Relaxed structures: V2NiCu

In V2NiCu, every Ni atom was replaced by Pd, Ir or Au. Each began in the structure of V2NiCu, and the atoms and the lattice relaxed within its symmetry.

V2NiCu (P4/mmm), relaxed in LDA (VASP):
{"group": "P4/mmm", "cell": {"a": 2.454, "c": 7.583}, "sites": [["Cu", "1d", 0.5, 0.5, 0.5], ["Ni", "1c", 0.5, 0.5, 0], ["V", "2g", 0, 0, 0.2402]]}

V2NiCu (P4/mmm), relaxed in SG4 (VASP):
{"group": "P4/mmm", "cell": {"a": 2.491, "c": 7.624}, "sites": [["Cu", "1d", 0.5, 0.5, 0.5], ["Ni", "1c", 0.5, 0.5, 0], ["V", "2g", 0, 0, 0.2407]]}

V2NiCu (P4/mmm), relaxed in r2SCAN+SOC (our DFT code):
{"group": "P4/mmm", "cell": {"a": 2.505, "c": 7.607}, "sites": [["Cu", "1d", 0.5, 0.5, 0.5], ["Ni", "1c", 0.5, 0.5, 0], ["V", "2g", 0, 0, 0.2415]]}

V2NiCu (P4/mmm), relaxed in HSE06 (our DFT code):
{"group": "P4/mmm", "cell": {"a": 2.489, "c": 7.702}, "sites": [["Cu", "1d", 0.5, 0.5, 0.5], ["Ni", "1c", 0.5, 0.5, 0], ["V", "2g", 0, 0, 0.2387]]}

V2PdCu (P4/mmm), relaxed in r2SCAN (our DFT code):
{"group": "P4/mmm", "cell": {"a": 2.622, "c": 7.66}, "sites": [["Cu", "1d", 0.5, 0.5, 0.5], ["Pd", "1c", 0.5, 0.5, 0], ["V", "2g", 0, 0, 0.2589]]}

V2PdCu (P4/mmm), relaxed in PBEsol (our DFT code):
{"group": "P4/mmm", "cell": {"a": 2.606, "c": 7.614}, "sites": [["Cu", "1d", 0.5, 0.5, 0.5], ["Pd", "1c", 0.5, 0.5, 0], ["V", "2g", 0, 0, 0.2586]]}

V2PdCu (P4/mmm), relaxed in LDA (VASP):
{"group": "P4/mmm", "cell": {"a": 2.581, "c": 7.562}, "sites": [["Cu", "1d", 0.5, 0.5, 0.5], ["Pd", "1c", 0.5, 0.5, 0], ["V", "2g", 0, 0, 0.2589]]}

V2PdCu (P4/mmm), relaxed in SG4 (VASP):
{"group": "P4/mmm", "cell": {"a": 2.609, "c": 7.63}, "sites": [["Cu", "1d", 0.5, 0.5, 0.5], ["Pd", "1c", 0.5, 0.5, 0], ["V", "2g", 0, 0, 0.258]]}

V2PdCu (P4/mmm), relaxed in r2SCAN+SOC (our DFT code):
{"group": "P4/mmm", "cell": {"a": 2.621, "c": 7.661}, "sites": [["Cu", "1d", 0.5, 0.5, 0.5], ["Pd", "1c", 0.5, 0.5, 0], ["V", "2g", 0, 0, 0.2587]]}

V2PdCu (P4/mmm), relaxed in HSE06 (our DFT code):
{"group": "P4/mmm", "cell": {"a": 2.606, "c": 7.739}, "sites": [["Cu", "1d", 0.5, 0.5, 0.5], ["Pd", "1c", 0.5, 0.5, 0], ["V", "2g", 0, 0, 0.2561]]}

V2IrCu (P4/mmm), relaxed in PBEsol (our DFT code):
{"group": "P4/mmm", "cell": {"a": 2.659, "c": 7.348}, "sites": [["Cu", "1d", 0.5, 0.5, 0.5], ["Ir", "1c", 0.5, 0.5, 0], ["V", "2g", 0, 0, 0.2505]]}

V2IrCu (P4/mmm), relaxed in LDA (VASP):
{"group": "P4/mmm", "cell": {"a": 2.646, "c": 7.267}, "sites": [["Cu", "1d", 0.5, 0.5, 0.5], ["Ir", "1c", 0.5, 0.5, 0], ["V", "2g", 0, 0, 0.252]]}

V2IrCu (P4/mmm), relaxed in SG4 (VASP):
{"group": "P4/mmm", "cell": {"a": 2.664, "c": 7.352}, "sites": [["Cu", "1d", 0.5, 0.5, 0.5], ["Ir", "1c", 0.5, 0.5, 0], ["V", "2g", 0, 0, 0.2501]]}

V2IrCu (P4/mmm), relaxed in r2SCAN+SOC (our DFT code):
{"group": "P4/mmm", "cell": {"a": 2.686, "c": 7.302}, "sites": [["Cu", "1d", 0.5, 0.5, 0.5], ["Ir", "1c", 0.5, 0.5, 0], ["V", "2g", 0, 0, 0.251]]}

V2IrCu (P4/mmm), relaxed in HSE06 (our DFT code):
{"group": "P4/mmm", "cell": {"a": 2.696, "c": 7.24}, "sites": [["Cu", "1d", 0.5, 0.5, 0.5], ["Ir", "1c", 0.5, 0.5, 0], ["V", "2g", 0, 0, 0.2481]]}

V2AuCu (P4/mmm), relaxed in PBEsol (our DFT code):
{"group": "P4/mmm", "cell": {"a": 2.624, "c": 7.861}, "sites": [["Au", "1c", 0.5, 0.5, 0], ["Cu", "1d", 0.5, 0.5, 0.5], ["V", "2g", 0, 0, 0.2706]]}

V2AuCu (P4/mmm), relaxed in LDA (VASP):
{"group": "P4/mmm", "cell": {"a": 2.603, "c": 7.796}, "sites": [["Au", "1c", 0.5, 0.5, 0], ["Cu", "1d", 0.5, 0.5, 0.5], ["V", "2g", 0, 0, 0.2711]]}

V2AuCu (P4/mmm), relaxed in SG4 (VASP):
{"group": "P4/mmm", "cell": {"a": 2.625, "c": 7.872}, "sites": [["Au", "1c", 0.5, 0.5, 0], ["Cu", "1d", 0.5, 0.5, 0.5], ["V", "2g", 0, 0, 0.2698]]}

V2AuCu (P4/mmm), relaxed in r2SCAN+SOC (our DFT code):
{"group": "P4/mmm", "cell": {"a": 2.634, "c": 7.92}, "sites": [["Au", "1c", 0.5, 0.5, 0], ["Cu", "1d", 0.5, 0.5, 0.5], ["V", "2g", 0, 0, 0.2705]]}

V2AuCu (P4/mmm), relaxed in HSE06 (our DFT code):
{"group": "P4/mmm", "cell": {"a": 2.62, "c": 8.008}, "sites": [["Au", "1c", 0.5, 0.5, 0], ["Cu", "1d", 0.5, 0.5, 0.5], ["V", "2g", 0, 0, 0.27]]}

V2PdCu (P4/mmm), held on the lattice of V2NiCu, relaxed in r2SCAN (our DFT code):
{"group": "P4/mmm", "cell": {"a": 2.504, "c": 7.614}, "sites": [["Cu", "1d", 0.5, 0.5, 0.5], ["Pd", "1c", 0.5, 0.5, 0], ["V", "2g", 0, 0, 0.2596]]}

V2PdCu (P4/mmm), held on the lattice of V2NiCu, relaxed in PBEsol (our DFT code):
{"group": "P4/mmm", "cell": {"a": 2.485, "c": 7.616}, "sites": [["Cu", "1d", 0.5, 0.5, 0.5], ["Pd", "1c", 0.5, 0.5, 0], ["V", "2g", 0, 0, 0.2591]]}

V2PdCu (P4/mmm), held on the lattice of V2NiCu, relaxed in LDA (VASP):
{"group": "P4/mmm", "cell": {"a": 2.454, "c": 7.583}, "sites": [["Cu", "1d", 0.5, 0.5, 0.5], ["Pd", "1c", 0.5, 0.5, 0], ["V", "2g", 0, 0, 0.2595]]}

V2PdCu (P4/mmm), held on the lattice of V2NiCu, relaxed in SG4 (VASP):
{"group": "P4/mmm", "cell": {"a": 2.491, "c": 7.624}, "sites": [["Cu", "1d", 0.5, 0.5, 0.5], ["Pd", "1c", 0.5, 0.5, 0], ["V", "2g", 0, 0, 0.2586]]}

V2PdCu (P4/mmm), held on the lattice of V2NiCu, relaxed in r2SCAN+SOC (our DFT code):
{"group": "P4/mmm", "cell": {"a": 2.505, "c": 7.607}, "sites": [["Cu", "1d", 0.5, 0.5, 0.5], ["Pd", "1c", 0.5, 0.5, 0], ["V", "2g", 0, 0, 0.2595]]}

V2PdCu (P4/mmm), held on the lattice of V2NiCu, relaxed in HSE06 (our DFT code):
{"group": "P4/mmm", "cell": {"a": 2.489, "c": 7.702}, "sites": [["Cu", "1d", 0.5, 0.5, 0.5], ["Pd", "1c", 0.5, 0.5, 0], ["V", "2g", 0, 0, 0.2576]]}
